Relaxed structures: Sr2TiNbO6

In Sr2TiNbO6, every Sr atom was replaced by Ca, Ba or Pb. Each began in the structure of Sr2TiNbO6, and the atoms and the lattice relaxed within its symmetry.

Sr2TiNbO6 (P4/mmm), unstable to distortion according to a learned potential, relaxed in PBEsol (Quantum ESPRESSO):
{"group": "P4/mmm", "cell": {"a": 3.958, "c": 7.903}, "sites": [["Nb", "1d", 0.5, 0.5, 0.5], ["O", "2e", 0, 0.5, 0.5], ["O", "2f", 0, 0.5, 0], ["O", "2h", 0.5, 0.5, 0.2479], ["Sr", "2g", 0, 0, 0.2343], ["Ti", "1c", 0.5, 0.5, 0]]}
